Relaxed structures: In3Ga4AlP8

In In3Ga4AlP8, one Ga atom in 8 (site 2 of 4) was replaced by Si, Zn or Ru. All runs used one cell of 32 atoms, in which the atoms and the lattice relaxed.

Si substituting for Ga (site 2 of 4) in In3Ga4AlP8 (Pm), 1 in 8, relaxed in PBE:
32
Lattice="0 -8.0019 0 -7.0063 4.001 -0.0162 2.3047 -4.001 -13.014" pbc="T T T"
In -1.21 -6.001 -12.977
In -1.21 -2 -13.002
Ga -4.696 -3.987 -12.934
Ga -4.696 -0.014 -12.934
P -3.625 -2 -12.161
P 0.085 -8.004 -12.112
P -3.64 -6.001 -12.081
P 0.085 -3.999 -12.112
Si -3.594 -6.001 -9.791
Ga -3.593 -2 -9.802
Ga 0.02 -7.986 -9.723
Ga 0.02 -4.017 -9.723
P -2.401 -7.93 -9.172
P -2.401 -4.073 -9.172
P 1.229 -10.002 -8.969
P 1.172 -6.001 -8.926
In -2.392 -7.981 -6.596
Ga -5.815 -6.001 -6.559
In -2.392 -4.022 -6.596
Ga -5.837 -2 -6.548
P -1.064 -6.001 -5.755
P -1.07 -2 -5.817
P -4.794 -4 -5.683
P -4.794 -0.001 -5.683
Al -4.714 -4 -3.281
Al -4.714 -0.001 -3.281
In -1.142 -6.001 -3.218
In -1.141 -2 -3.248
P -3.614 -6.001 -2.556
P -3.614 -2 -2.544
P 0.118 -8 -2.291
P 0.118 -4.003 -2.291

Zn substituting for Ga (site 2 of 4) in In3Ga4AlP8 (Pm), 1 in 8, relaxed in PBE:
32
Lattice="0 -7.9606 0 -6.9739 3.9803 -0.0165 2.2936 -3.9803 -13.129" pbc="T T T"
Ga -4.657 -7.939 -13.076
In -1.24 -5.97 -13.116
Ga -4.657 -4.002 -13.076
In -1.214 -1.99 -13.117
P -3.62 -1.99 -12.257
P 0.091 -7.956 -12.208
P -3.619 -5.97 -12.234
P 0.091 -3.985 -12.208
Zn -3.544 -5.97 -9.876
Ga -3.505 -1.99 -9.872
Ga 0.004 -7.99 -9.797
Ga 0.004 -3.951 -9.797
P -2.341 -7.949 -9.211
P -2.341 -3.992 -9.211
P 1.178 -9.951 -9.003
P 1.166 -5.97 -9.015
In -2.381 -3.971 -6.68
In -2.381 -0.009 -6.68
Ga 1.143 -9.951 -6.623
Ga -5.815 -1.99 -6.63
P -1.068 -5.97 -5.808
P -1.067 -1.99 -5.783
P -4.776 -3.984 -5.739
P -4.776 0.003 -5.739
In -1.145 -5.97 -3.27
Al -4.698 -3.981 -3.332
In -1.153 -1.99 -3.256
Al -4.698 0 -3.332
P -3.601 -5.97 -2.569
P -3.606 -1.99 -2.568
P 0.112 -7.963 -2.317
P 0.112 -3.978 -2.317

Ru substituting for Ga (site 2 of 4) in In3Ga4AlP8 (Pm), 1 in 8, spin-polarized, relaxed in PBE:
32
Lattice="0 -8.0154 0 -6.9612 4.0077 -0.0065 2.308 -4.0077 -13.0087" pbc="T T T"
In -1.201 -6.012 -12.974
In -1.19 -2.004 -12.991
Ga -4.636 -4.008 -12.912
Ga -4.636 0.001 -12.912
P 0.095 -8.015 -12.112
P 0.095 -4.008 -12.112
P -3.593 -2.004 -12.14
P -3.6 -6.012 -11.999
Ga -3.519 -2.004 -9.775
Ga 0.03 -8.018 -9.729
Ru -3.508 -6.012 -9.746
Ga 0.03 -4.005 -9.729
P -2.378 -7.933 -9.169
P -2.378 -4.09 -9.169
P 1.271 -10.019 -8.98
P 1.164 -6.012 -8.933
In -2.371 -7.997 -6.594
Ga -5.779 -6.012 -6.567
In -2.371 -4.026 -6.594
Ga -5.797 -2.004 -6.55
P -1.058 -6.012 -5.751
P -1.063 -2.004 -5.795
P -4.767 -4.007 -5.681
P -4.767 -0.001 -5.681
Al -4.678 -4.009 -3.284
Al -4.678 0.001 -3.284
In -1.134 -6.012 -3.22
In -1.124 -2.004 -3.226
P -3.594 -6.012 -2.551
P -3.593 -2.004 -2.547
P 0.121 -8.008 -2.286
P 0.121 -4.015 -2.286
